Crystal record: La5Re3NiO16 (P-1)

The starting structure is Crystallography Open Database 1531156.

VASP relaxed the atoms and the lattice in PBE+U, with PBE PAW potentials (O, Ni_pv, La, Re), a 520 eV cutoff, Gaussian smearing of 0.05 eV, U = 6.2 eV on Ni d and 4×4×2 k-points along the computed cell's own vectors. r2SCAN was run once at that geometry, with no U, from the same starting spins. The spins are collinear and spin–orbit coupling is left out, so no moment has an orbital part. An atom's moment is the part within a sphere round it, so the atoms' moments needn't add up to the cell's. In a test, such moments on V to Ni lay typically 0.2 to 0.4 μB from measured ordered moments. In a test, a search of spin orders like the one below ended with antiparallel spins for three in four known antiferromagnets, and with parallel ones for seven in eight ferromagnets.

Computing times, on virtual CPUs of a shared server
Method | k-points | Work | Runs | Total CPU time
PBE+U (VASP) | 4×4×2 | 1 cell of 25 atoms, relaxed | 9 | 17 h
r2SCAN (VASP) | 4×4×2 | 1 cell of 25 atoms, fixed geometry | 1 | 2.7 h
A total includes any relaxation, mostly from another method's geometry, and further runs for band edges, spin states, other properties or references, whose cells and meshes can differ.

In a metal, r2SCAN tends to overstate moments. The PBE+U formation energy is against the pure elements, each relaxed by the same method but with no U on Ni. It includes the fitted corrections of Wang et al. (2021) that the Materials Project uses: −0.687 eV for each O and −2.541 eV for each Ni. In a test on known compounds, such values lay typically 0.05 eV per atom from measured enthalpies, and over 0.18 in one case of ten. It doesn't show whether the crystal is stable against other compounds.

The crystal is triclinic (P-1). Its 25-atom cell in fractional coordinates:
a, b, c = 5.675, 5.676, 10.241 Å; α, β, γ = 93.54°, 93.43°, 90.74°
O 0.7749 0.7813 0.3242
O 0.2251 0.2187 0.6758
O 0.69 0.6964 0.5654
O 0.31 0.3036 0.4346
O 0.4537 0.453 0.198
O 0.5463 0.547 0.802
O 0.0728 0.0765 0.1845
O 0.9272 0.9235 0.8155
O 0.6943 0.187 0.0016
O 0.3057 0.813 0.9984
O 0.776 0.3041 0.3659
O 0.224 0.6959 0.6341
O 0.2948 0.7677 0.3648
O 0.7052 0.2323 0.6352
O 0.1793 0.2899 0.9641
O 0.8207 0.7101 0.0359
Ni 0.5 0.5 0
La 0 0 0.5
La 0.4876 0.9738 0.803
La 0.5124 0.0262 0.197
La 0.9671 0.4943 0.7942
La 0.0329 0.5057 0.2058
Re 0.5547 0.5555 0.3945
Re 0.4453 0.4445 0.6055
Re 0 0 0

Spin moments in μB, in the same order of atoms:
PBE+U: 0.00 0.00 0.00 0.00 0.02 0.02 −0.04 −0.04 −0.04 −0.04 0.00 0.00 0.00 0.00 −0.02 −0.02 1.77 0.00 −0.02 −0.02 −0.01 −0.01 −0.04 −0.04 −1.33
r2SCAN: 0.00 0.00 0.01 0.01 0.04 0.04 −0.05 −0.05 −0.03 −0.03 0.00 0.00 0.00 0.00 0.00 0.00 1.64 0.00 −0.01 −0.01 −0.01 −0.01 0.00 0.00 −1.47

Property | Method and value
Net spin moment of the 25-atom cell | PBE+U gives 0.00 μB, r2SCAN gives 0.00 μB
Formation energy | PBE+U gives −2.953 eV/atom
Volume | PBE+U gives 13.14 Å³ per atom

In PBE+U the state given has antiparallel spins that cancel, and no gap or one of under 0.1 eV. Its spins started with sizes of 3 μB on Ni and 1 μB on some of the Re. The crystal was first relaxed from a start with parallel spins, and one other pattern of signs was then tried at that geometry. That lay 8 meV per atom of Ni or Re below the first state, so it was relaxed in its turn and is the one given. The first had parallel spins, with a net moment of 4.00 μB for this cell. So small a difference leaves the true order open. The relaxation kept the symmetry of the atoms and their starting spins. Any distortions of under 0.02 Å were then averaged out.